Crystal record: VPtSe2Te2 (P2/m)

This crystal was modelled from TaPtSe2Te2 (P2/m; itself made from PtSe2 by substitution) by replacing Ta by W, then replacing W by V.

Method
The geometry is from rev-vdW-DF2 (VASP, 500 eV cutoff) under symmetry constraints. Single-point runs followed with the hybrid HSEsol (VASP) and r2SCAN+rVV10 (VASP).

Computing times, on virtual CPUs of a shared server
Method | k-points | One run
rev-vdW-DF2 (VASP) | 7×11×6 | 3.1 min on 16 CPUs
r2SCAN+rVV10 (VASP) | 7×11×6 | 19 min on 8 CPUs
HSEsol (VASP) | 4×6×3 | 66 min on 16 CPUs
One run is the wall time to compute the 6-atom cell from scratch, at fixed geometry with those k-points, plus any analysis of its bands, orbitals and charges, which differs between methods.

A machine-learned potential finds that this structure, once disturbed, distorts and gains at least 29 meV per atom. The density of states is a broadened average over interpolated bands, and can be 20% or more from the value at the Fermi level itself. The spins were started parallel, and another order may lie lower.

Structure
The crystal is monoclinic (P2/m). Its primitive cell in fractional coordinates:
a, b, c = 5.778, 3.667, 6.692 Å; α, β, γ = 90°, 87.45°, 90°
Se 0.2296 0.5 0.8191
Se 0.7704 0.5 0.1809
Te 0.7216 0 0.6833
Te 0.2784 0 0.3167
V 0 0 0
Pt 0 0.5 0.5

Properties
Formation energy (eV/atom): rev-vdW-DF2 gives −0.360
Spin moment per atom (μB): rev-vdW-DF2 gives 0.24, HSEsol gives 0.32, r2SCAN+rVV10 gives 0.28
Volume per atom (Å³): rev-vdW-DF2 gives 23.61
Density of states at E_F (states/eV per atom): rev-vdW-DF2 gives 0.59, r2SCAN+rVV10 gives 0.49

It has no band gap in rev-vdW-DF2.